MnNi3B2C2 (P-6m2)

MnNi3B2C2 was derived from MnRh3B2C2 (P-6m2; itself made from RhB by substitution) by replacing Rh by Ni.

We optimised the atoms and lattice with plane-wave LDA in VASP, keeping the symmetry. We then ran PBE (GPAW) on the result.

Computing times, on virtual CPUs of a shared server
Method | k-points | One run
LDA (VASP) | 13×13×4 | not given
PBE (GPAW) | 13×13×4 | 4 min on 4 CPUs
One run is the wall time to compute the 8-atom cell from scratch, at fixed geometry with those k-points, plus any analysis of its bands, orbitals and charges, which differs between methods.

The cell's proportions changed by 23% as it relaxed. A machine-learned potential finds that this structure, once disturbed, distorts and gains at least 136 meV per atom. The density of states is a broadened average over interpolated bands, and can be 20% or more from the value at the Fermi level itself. The formation energy's elemental references include diamond-cubic C and antiferromagnetic fcc Mn. The spins were started parallel, and another order may lie lower.

The crystal is hexagonal (P-6m2). Its primitive cell in JSON:
{"lattice_angstrom": [[0.0, 1.6044, -2.7789], [0.0, 1.6044, 2.7789], [7.059, 0.0, 0.0]], "species": ["B", "B", "C", "C", "Mn", "Ni", "Ni", "Ni"], "fractional": [[0.0, 0.0, 0.6289], [0.0, 0.0, 0.3711], [0.0, 0.0, 0.8891], [0.0, 0.0, 0.1109], [0.6667, 0.3333, 0.0], [0.3333, 0.6667, 0.7555], [0.6667, 0.3333, 0.5], [0.3333, 0.6667, 0.2445]]}

In LDA it is unstable against its elements.

Property | LDA | PBE
Formation energy (eV/atom) | 0.236 | n/a
Spin moment per atom (μB) | 0.04 | 0.11
Volume per atom (Å³) | 7.87 | n/a
Density of states at E_F (states/eV per atom) | 0.61 | 0.56

It has no band gap in LDA, and the states at the Fermi level are mainly Mn d and Ni d. The machine-learned potential SevenNet-l3i5 has no result, as it relaxes the crystal to another structure.